Relaxed structures: K2NaZnF6

The outermost plane of F on both faces of a (110) film of K2NaZnF6 was replaced by Cl or Br. The film has 30 atoms in its cell. They relaxed, at the in-plane lattice that an earlier step gave it.

A (110) film of K2NaZnF6, about 9 Å thick, relaxed in PBEsol:
30
Lattice="5.8631 0 0 0 8.2916 0 0 0 21.6025" pbc="T T F"
F 1.461 0 6.688
F 4.402 0 6.688
Zn 2.932 0 7.868
F 2.932 1.996 7.94
Na 2.932 4.146 7.928
F 2.932 6.295 7.94
K 0 1.827 8.034
K 0 6.464 8.034
F 1.599 0 9.293
F 4.264 0 9.293
F 1.338 4.146 9.371
F 4.525 4.146 9.371
Na 0 0 10.801
K 2.932 2.071 10.801
F 0 2.19 10.801
Zn 0 4.146 10.801
F 0 6.102 10.801
K 2.932 6.221 10.801
F 1.338 4.146 12.231
F 4.525 4.146 12.231
F 1.599 0 12.31
F 4.264 0 12.31
K 0 1.827 13.569
K 0 6.464 13.569
Zn 2.932 0 13.735
F 2.932 1.996 13.662
Na 2.932 4.146 13.675
F 2.932 6.295 13.662
F 1.461 0 14.915
F 4.402 0 14.915

A (110) film of K2NaZnF6, about 9 Å thick, with Cl for the outermost F, relaxed in PBEsol:
30
Lattice="5.8631 0 0 0 8.2916 0 0 0 21.2273" pbc="T T F"
Cl 1.132 0 5.534
Cl 4.731 0 5.534
F 2.932 1.913 7.364
F 2.932 6.378 7.364
Zn 2.932 0 7.645
Na 2.932 4.146 7.616
K 0 2.013 8.04
K 0 6.279 8.04
F 1.483 0 8.949
F 4.38 0 8.949
F 1.385 4.146 9.099
F 4.478 4.146 9.099
Na 0 0 10.614
F 0 2.165 10.614
K 2.932 2.169 10.614
Zn 0 4.146 10.614
F 0 6.127 10.614
K 2.932 6.122 10.614
F 1.385 4.146 12.129
F 4.478 4.146 12.129
F 1.483 0 12.279
F 4.38 0 12.279
K 0 2.013 13.187
K 0 6.279 13.187
Zn 2.932 0 13.582
Na 2.932 4.146 13.611
F 2.932 1.913 13.864
F 2.932 6.378 13.864
Cl 1.132 0 15.693
Cl 4.731 0 15.693

A (110) film of K2NaZnF6, about 9 Å thick, with Br for the outermost F, relaxed in PBEsol:
30
Lattice="5.8631 0 0 0 8.2916 0 0 0 21.2273" pbc="T T F"
Br 1.294 0 5.292
Br 4.569 0 5.292
F 2.932 1.926 7.408
F 2.932 6.365 7.408
Zn 2.932 0 7.647
Na 2.932 4.146 7.625
K 0 2.019 8.042
K 0 6.273 8.042
F 1.471 0 8.935
F 4.392 0 8.935
F 1.383 4.146 9.103
F 4.48 4.146 9.103
Na 0 0 10.614
F 0 2.163 10.614
K 2.932 2.179 10.614
Zn 0 4.146 10.614
F 0 6.128 10.614
K 2.932 6.112 10.614
F 1.383 4.146 12.124
F 4.48 4.146 12.124
F 1.471 0 12.292
F 4.392 0 12.292
K 0 2.019 13.185
K 0 6.273 13.185
Zn 2.932 0 13.581
Na 2.932 4.146 13.603
F 2.932 1.926 13.82
F 2.932 6.365 13.82
Br 1.294 0 15.935
Br 4.569 0 15.935
